Crystal record: SrSn3O4 (Cm)

This crystal was derived from PbSn3O4 (Cm; itself made from SnO by substitution) by replacing Pb by Ba, then replacing Ba by Sr.

rev-vdW-DF2: plane-wave DFT (VASP), gave the structure
HSE06@PBE: hybrid DFT (GPAW), at the rev-vdW-DF2 geometry
SCAN: meta-GGA DFT (VASP), at the rev-vdW-DF2 geometry

Computing times, on virtual CPUs of a shared server
Method | k-points | One run
rev-vdW-DF2 (VASP) | 7×7×2 | not given
SCAN (VASP) | 7×7×2 | not given
HSE06@PBE (GPAW) | 4×4×1 | 2 min on 2 CPUs
One run is the wall time to compute the 8-atom cell from scratch, at fixed geometry with those k-points, plus any analysis of its bands, orbitals and charges, which differs between methods.

A machine-learned potential finds that this structure, once disturbed, distorts and gains at least 73 meV per atom. In rev-vdW-DF2, the conduction edge lies off the points of symmetry and was only roughly located, which at times puts the electron mass 10% or more off.

data_SrSn3O4
_symmetry_space_group_name_H-M 'Cm'
_symmetry_Int_Tables_number 8
_cell_length_a 5.116
_cell_length_b 4.8
_cell_length_c 11.639
_cell_angle_alpha 90
_cell_angle_beta 92.64
_cell_angle_gamma 90
loop_
_atom_site_label
_atom_site_fract_x
_atom_site_fract_y
_atom_site_fract_z
O1 0.553 0 0.0478
O2 0.4076 0 0.54
O3 0.1183 0 0.185
O4 0.8797 0 0.7019
Sn1 0.1229 0 0.9898
Sn2 0.5365 0 0.2256
Sn3 0.4689 0 0.7274
Sr1 0.913 0 0.4994

Sr has 5 O at 2.37 to 2.65 Å; Sn has 4 O at 2.07 to 2.52 Å.

Property | Method and value
Band gap (eV) | rev-vdW-DF2 gives 0.84, HSE06@PBE gives 1.41, SCAN gives 0.97
Formation energy (eV/atom) | rev-vdW-DF2 gives −1.694
Volume per atom (Å³) | rev-vdW-DF2 gives 17.84
Harmonic-mean electron mass (m_e) | rev-vdW-DF2 gives 0.908

In rev-vdW-DF2 the gap is indirect; the valence edge is mainly O p and Sn s; the conduction edge is mainly Sn p and O p.